Relaxed structures: NbWMoSe6

Sheets with different numbers of layers were taken from layered NbWMoSe6, stacked as in the bulk. Each sheet stands free in vacuum, and its atoms and in-plane lattice relaxed.

NbWMoSe6 (Cm), relaxed in r2SCAN+D3(BJ)-ATM:
{"group": "Cm", "cell": {"a": 13.026, "b": 3.368, "c": 10.116, "beta": 121.12}, "sites": [["Mo", "2a", 0.4431, 0, 0.8866], ["Nb", "2a", 0.1087, 0, 0.2184], ["Se", "2a", 0.0028, 0, 0.751], ["Se", "2a", 0.1116, 0, 0.4772], ["Se", "2a", 0.1684, 0.5, 0.078], ["Se", "2a", 0.2758, 0.5, 0.8064], ["Se", "2a", 0.3375, 0, 0.4212], ["Se", "2a", 0.437, 0, 0.1342], ["W", "2a", 0.2804, 0.5, 0.5607]]}

A sheet of NbWMoSe6 (Cm), 1 layer, relaxed in r2SCAN+D3(BJ):
9
Lattice="3.3711 0 0 -1.6856 8.7534 0 0 0 16.4041" pbc="T T F"
Se 0 7.828 6.528
Se 0 1.936 6.557
Se 1.686 4.818 6.563
Mo 1.686 0.994 8.199
W 0 3.845 8.199
Nb 1.686 6.847 8.199
Se 0 1.936 9.842
Se 1.686 4.818 9.836
Se 0 7.828 9.871

A sheet of NbWMoSe6 (Cm), 1 layer, relaxed in rVV10:
9
Lattice="3.4132 0 0 -1.7066 8.8637 0 0 0 16.4041" pbc="T T F"
Se 0 1.96 6.52
Se 1.707 4.882 6.53
Se 0 7.924 6.493
Mo 1.707 1.008 8.199
W 0 3.89 8.199
Nb 1.707 6.934 8.2
Se 0 1.96 9.878
Se 1.707 4.882 9.869
Se 0 7.924 9.906

A sheet of NbWMoSe6 (Cm), 1 layer, relaxed in r2SCAN+D3(BJ)-ATM:
9
Lattice="3.3713 0 0 -1.6857 8.7547 0 0 0 16.4041" pbc="T T F"
Se 0 7.829 6.528
Se 0 1.936 6.556
Se 1.686 4.818 6.564
Mo 1.686 0.996 8.199
W 0 3.843 8.199
Nb 1.686 6.848 8.199
Se 0 1.936 9.843
Se 1.686 4.818 9.835
Se 0 7.829 9.871

A sheet of NbWMoSe6 (Cm), 2 layers, relaxed in r2SCAN+D3(BJ):
18
Lattice="3.3629 0 0 -1.6814 8.7399 0 0 0 22.8456" pbc="T T F"
Se 0 7.814 6.543
Se 0 1.929 6.58
Se 1.681 4.807 6.586
Mo 1.681 0.99 8.23
W 0 3.832 8.231
Nb 1.681 6.833 8.228
Se 0 1.929 9.87
Se 1.681 4.812 9.86
Se 0 7.809 9.896
Se 0 0.025 12.948
Se 1.681 2.889 12.967
Se 0 5.776 12.978
Mo 0 1.949 14.61
W 1.681 4.793 14.607
Nb 0 7.791 14.618
Se 0 0.036 16.299
Se 1.681 2.889 16.258
Se 0 5.764 16.254

A sheet of NbWMoSe6 (Cm), 2 layers, relaxed in rVV10:
18
Lattice="3.4088 0 0 -1.7044 8.8597 0 0 0 22.8456" pbc="T T F"
Se 0 1.957 6.51
Se 1.704 4.878 6.519
Se 0 7.922 6.474
Mo 1.704 1.007 8.196
W 0 3.885 8.198
Nb 1.704 6.929 8.193
Se 0 1.958 9.872
Se 1.704 4.885 9.86
Se 0 7.915 9.895
Se 0 0.02 12.949
Se 1.704 2.926 12.965
Se 0 5.857 12.979
Mo 0 1.974 14.643
W 1.704 4.854 14.641
Nb 0 7.896 14.654
Se 1.704 2.926 16.327
Se 0 5.844 16.322
Se 0 0.033 16.369

A sheet of NbWMoSe6 (Cm), 2 layers, relaxed in r2SCAN+D3(BJ)-ATM:
18
Lattice="3.3663 0 0 -1.6832 8.7492 0 0 0 22.8456" pbc="T T F"
Se 0 7.823 6.518
Se 0 1.931 6.553
Se 1.683 4.812 6.56
Mo 1.683 0.991 8.203
W 0 3.835 8.204
Nb 1.683 6.84 8.201
Se 0 1.931 9.843
Se 1.683 4.816 9.833
Se 0 7.818 9.869
Se 0 0.027 12.974
Se 1.683 2.892 12.995
Se 0 5.781 13.006
Mo 0 1.952 14.637
W 1.683 4.797 14.635
Nb 0 7.8 14.644
Se 0 0.036 16.324
Se 1.683 2.893 16.285
Se 0 5.771 16.28
